Relaxed structures: ZnCr2O4

In ZnCr2O4, the spins of the Cr atoms were started parallel, alternating in sign from one plane of Cr to the next, or absent. The atoms, the lattice and the sizes of the moments relaxed in each state.

ZnCr2O4 (Fd-3m), spins ferromagnetic, relaxed in PBEsol:
{"group": "Fd-3m", "origin": 2, "cell": {"a": 8.301}, "sites": [["Cr", "16c", 0, 0, 0], ["O", "32e", 0.0119, 0.0119, 0.2381], ["Zn", "8b", 0.125, 0.125, 0.625]]}

ZnCr2O4 (started in Fd-3m), spins alternating (001) planes, relaxed in PBEsol:
{"group": "I4_1/amd", "origin": 2, "cell": {"a": 5.889, "c": 8.144}, "sites": [["Cr", "8c", 0, 0, 0], ["O", "16h", 0, 0.026, 0.7574], ["Zn", "4b", 0, 0.25, 0.375]]}

ZnCr2O4 (Fd-3m), no spin, relaxed in PBEsol:
{"group": "Fd-3m", "origin": 2, "cell": {"a": 8.134}, "sites": [["Cr", "16c", 0, 0, 0], ["O", "32e", 0.009, 0.009, 0.241], ["Zn", "8b", 0.125, 0.125, 0.625]]}
